Relaxed structures: WMoSe3Te

In WMoSe3Te, one W atom in 4 was replaced by Fe, Ta or Bi. All runs used one cell of 24 atoms, in which the atoms and the lattice relaxed.

Ta substituting for W in WMoSe3Te (P3m1), 1 in 4, spin-polarized, relaxed in rev-vdW-DF2 (VASP):
{"group": "P3m1", "cell": {"a": 6.768, "c": 13.184}, "sites": [["Mo", "1b", "1/3", "2/3", 0.256], ["Mo", "3d", 0.3334, 0.1667, 0.2558], ["Se", "1a", 0, 0, 0.1306], ["Se", "1a", 0, 0, 0.3807], ["Se", "1b", "1/3", "2/3", 0.6143], ["Se", "3d", 0.0002, 0.5001, 0.1307], ["Se", "3d", 0.3372, 0.1686, 0.6122], ["Se", "3d", 0.5001, 0.0003, 0.3809], ["Ta", "1a", 0, 0, 0.7362], ["Te", "1b", "1/3", "2/3", 0.8807], ["Te", "3d", 0.3357, 0.1679, 0.8832], ["W", "3d", 0.5007, 0.0015, 0.7377]]}
